Relaxed structures: La3NiIn3Ge2

Films of La3NiIn3Ge2 with (10-10) faces were cut to different thicknesses. Each has the bulk's composition, and bare surfaces. Indices refer to the conventional cell of the ordered crystal (P-62m). The in-plane lattice was held at the bulk's, and all atoms relaxed.

La3NiIn3Ge2 (P-62m), relaxed in PBEsol (VASP):
{"group": "P-62m", "cell": {"a": 7.456, "c": 4.388}, "sites": [["Ge", "2d", "1/3", "2/3", 0.5], ["In", "3g", 0, 0.2342, 0.5], ["La", "3f", 0, 0.5974, 0], ["Ni", "1a", 0, 0, 0]]}

The (10-10) surface of La3NiIn3Ge2 (P-62m), 6.5 Å film, relaxed in r2SCAN (VASP):
9
Lattice="7.5529 0 0 0 4.4409 0 0 0 18.199" pbc="T T F"
La 2.228 0 6.558
Ge 0.155 2.22 6.946
In 4.644 2.22 7.566
Ni 3.678 0 9.099
La 6.789 0 9.099
In 1.913 2.22 9.099
In 4.644 2.22 10.633
Ge 0.155 2.22 11.253
La 2.228 0 11.641

The (10-10) surface of La3NiIn3Ge2 (P-62m), 6.5 Å film, relaxed in PBEsol (VASP):
9
Lattice="7.4556 0 0 0 4.3876 0 0 0 18.199" pbc="T T F"
La 2.208 0 6.586
Ge 0.131 2.194 6.959
In 4.601 2.194 7.571
Ni 3.621 0 9.099
La 6.707 0 9.099
In 1.886 2.194 9.099
In 4.601 2.194 10.628
Ge 0.131 2.194 11.24
La 2.208 0 11.613

The (10-10) surface of La3NiIn3Ge2 (P-62m), 12.9 Å film, relaxed in r2SCAN (VASP):
18
Lattice="7.5529 0 0 0 4.4409 0 0 0 24.6558" pbc="T T F"
La 2.243 0 6.551
Ge 0.155 2.22 6.963
In 4.648 2.22 7.467
La 6.777 0 9.006
In 1.96 2.22 9.109
Ni 3.717 0 9.16
In 4.654 2.22 10.544
Ge 0.016 2.22 11.248
La 2.264 0 11.717
La 6.04 0 12.939
Ge 3.793 2.22 13.408
In 0.878 2.22 14.112
Ni 7.493 0 15.496
In 5.737 2.22 15.547
La 3.001 0 15.65
In 0.872 2.22 17.188
Ge 3.932 2.22 17.693
La 6.02 0 18.105

The (10-10) surface of La3NiIn3Ge2 (P-62m), 12.9 Å film, relaxed in PBEsol (VASP):
18
Lattice="7.4556 0 0 0 4.3876 0 0 0 24.6558" pbc="T T F"
La 2.208 0 6.621
Ge 0.133 2.194 7.012
In 4.602 2.194 7.534
La 6.703 0 9.071
In 1.933 2.194 9.141
Ni 3.668 0 9.18
In 4.602 2.194 10.591
Ge 0.015 2.194 11.26
La 2.232 0 11.716
La 5.959 0 12.939
Ge 3.742 2.194 13.396
In 0.874 2.194 14.064
Ni 7.395 0 15.475
In 5.661 2.194 15.515
La 2.975 0 15.585
In 0.874 2.194 17.122
Ge 3.861 2.194 17.644
La 5.936 0 18.035

The (10-10) surface of La3NiIn3Ge2 (P-62m), 19.4 Å film, relaxed in r2SCAN (VASP):
27
Lattice="7.5529 0 0 0 4.4409 0 0 0 31.1126" pbc="T T F"
La 2.246 0 6.507
Ge 0.154 2.22 6.915
In 4.655 2.22 7.412
La 6.774 0 8.953
Ni 3.706 0 9.09
In 1.956 2.22 9.064
In 4.652 2.22 10.476
Ge 0.004 2.22 11.204
La 2.272 0 11.646
La 6.038 0 12.905
Ge 3.785 2.22 13.38
In 0.874 2.22 14.027
Ni 0.007 0 15.556
La 3.038 0 15.556
In 5.803 2.22 15.556
In 0.874 2.22 17.085
Ge 3.785 2.22 17.733
La 6.038 0 18.208
La 2.272 0 19.467
Ge 0.004 2.22 19.909
In 4.652 2.22 20.636
Ni 3.706 0 22.023
In 1.956 2.22 22.049
La 6.774 0 22.16
In 4.655 2.22 23.701
Ge 0.154 2.22 24.198
La 2.246 0 24.605

The (10-10) surface of La3NiIn3Ge2 (P-62m), 19.4 Å film, relaxed in PBEsol (VASP):
27
Lattice="7.4556 0 0 0 4.3876 0 0 0 31.1126" pbc="T T F"
La 2.21 0 6.618
Ge 0.131 2.194 7.005
In 4.602 2.194 7.527
Ni 3.653 0 9.149
La 6.698 0 9.057
In 1.926 2.194 9.141
In 4.599 2.194 10.574
Ge 0.002 2.194 11.257
La 2.237 0 11.7
La 5.96 0 12.947
Ge 3.739 2.194 13.403
In 0.877 2.194 14.037
Ni 0.011 0 15.556
La 3.011 0 15.556
In 5.722 2.194 15.556
In 0.877 2.194 17.075
Ge 3.739 2.194 17.71
La 5.96 0 18.166
La 2.237 0 19.412
Ge 0.002 2.194 19.856
In 4.599 2.194 20.539
Ni 3.653 0 21.963
In 1.926 2.194 21.972
La 6.698 0 22.055
In 4.602 2.194 23.585
Ge 0.131 2.194 24.108
La 2.21 0 24.495
